Orthorhombic MgCd5Ga2 from first principles

MgCd5Ga2 was built from Mg3Ga (Cmcm) by replacing 83.3% of the Mg by Cd in an ordered pattern.

PBEsol: plane-wave DFT (VASP), gave the structure
PET-OMat-S: machine-learned potential, relaxed for itself
r2SCAN: meta-GGA DFT (VASP), relaxed for itself

Computing times, on virtual CPUs of a shared AMD EPYC server
Method | k-points | One run
PBEsol (VASP) | 12×12×4 | 4.5 min on 2 CPUs
r2SCAN (VASP) | 12×12×4 | 2.6 min on 12 CPUs
PET-OMat-S | n/a | under 1 s on 1 CPU
One run is the wall time to compute the 8-atom cell from scratch, at fixed geometry with those k-points, plus any analysis of its bands, orbitals and charges, which differs between methods.

The density of states is a broadened average over interpolated bands, and can be 20% or more from the value at the Fermi level itself.

Property | Method and value
Formation energy (eV/atom) | PBEsol gives 0.012, PET-OMat-S gives 0.000, r2SCAN gives 0.042
Volume per atom (Å³) | PBEsol gives 20.31, PET-OMat-S gives 21.90, r2SCAN gives 20.80
Density of states within 0.4 eV of E_F (states/eV per atom) | PBEsol gives 0.35, r2SCAN gives 0.33

It has no band gap in PBEsol.

At 0 K, PET-OMat-S finds almost no stiffness against one strain.

The crystal is orthorhombic (Amm2). Its primitive cell in extended XYZ format, in Å:
8
Lattice="1.5435 -5.7108 0 1.5435 5.7108 0 0 0 9.2175" pbc="T T T"
Cd 1.543 -5.375 2.304
Cd 1.543 -1.459 0.221
Cd 1.543 1.449 8.953
Cd 1.543 1.449 4.873
Cd 1.543 -1.459 4.388
Mg 1.543 5.368 6.913
Ga 1.543 2.91 2.304
Ga 1.543 -2.882 6.913